Relaxed structures: AgBC4N4

In AgBC4N4, one C atom in 16 was replaced by Al, P or As. All runs used one cell of 40 atoms, in which the atoms and the lattice relaxed.

AgBC4N4 (P-43m), relaxed in PBEsol:
{"group": "P-43m", "cell": {"a": 5.689}, "sites": [["Ag", "1a", 0, 0, 0], ["B", "1b", 0.5, 0.5, 0.5], ["C", "4e", 0.3396, 0.3396, 0.6604], ["N", "4e", 0.2221, 0.2221, 0.7779]]}

Al substituting for C in AgBC4N4 (P-43m), 1 in 16, spin-polarized, relaxed in PBEsol:
40
Lattice="5.6704 5.6711 5.7263 -5.7394 5.6562 -5.6409 -5.6537 5.7401 5.6391" pbc="T T T"
B -2.879 8.515 -2.666
C -2.093 7.466 -1.838
C -3.928 9.301 -1.838
N -1.489 6.689 -1.222
N -4.704 9.906 -1.222
N -4.447 4.44 -1.115
N -6.943 6.941 -1.121
Ag -0.084 5.6 0.035
Ag -5.793 11.309 0.039
Ag -5.574 5.814 0.185
N -1.191 4.192 1.298
N -4.272 7.118 1.315
N -7.196 10.195 1.301
N 1.004 6.962 1.368
N -1.073 10.311 1.362
N -4.428 12.399 1.367
C -1.924 3.598 1.97
C -3.603 7.788 1.981
C -7.79 9.46 1.973
C -1.761 9.625 1.991
C -3.792 13.084 2.049
C 1.691 7.596 2.052
B -2.689 8.701 2.892
B 2.653 8.446 2.974
B -2.938 14.044 2.97
C 3.544 7.46 3.828
C -1.77 7.787 3.795
C -3.603 9.626 3.79
C -3.922 14.937 3.826
C 1.812 9.382 3.932
C -2.002 13.202 3.926
N -1.046 7.121 4.41
N -4.267 10.354 4.402
N 4.162 6.707 4.457
N -4.673 15.555 4.457
N -4.021 7.377 5.206
Ag -5.402 5.983 5.778
Al -3.796 7.598 6.974
N -1.173 10.22 7.157
C -1.856 9.536 7.801

As substituting for C in AgBC4N4 (P-43m), 1 in 16, spin-polarized, relaxed in PBEsol:
{"group": "R3m", "cell": {"a": 16.363, "c": 9.901}, "sites": [["Ag", "3a", 0, 0, 0.0913], ["Ag", "9b", 0.1687, 0.3374, 0.34], ["As", "3a", 0, 0, 0.6969], ["B", "3a", 0, 0, 0.3393], ["B", "9b", 0.0082, 0.5041, 0.5074], ["C", "9b", 0.0074, 0.5037, 0.6671], ["C", "9b", 0.0531, 0.1062, 0.3651], ["C", "9b", 0.2158, 0.4315, 0.7927], ["C", "18c", 0.0577, 0.2733, 0.7863], ["N", "3a", 0, 0, 0.8596], ["N", "9b", 0.003, 0.5015, 0.7839], ["N", "9b", 0.0936, 0.1872, 0.3867], ["N", "9b", 0.1561, 0.078, 0.0966], ["N", "18c", 0.098, 0.4123, 0.4128]]}
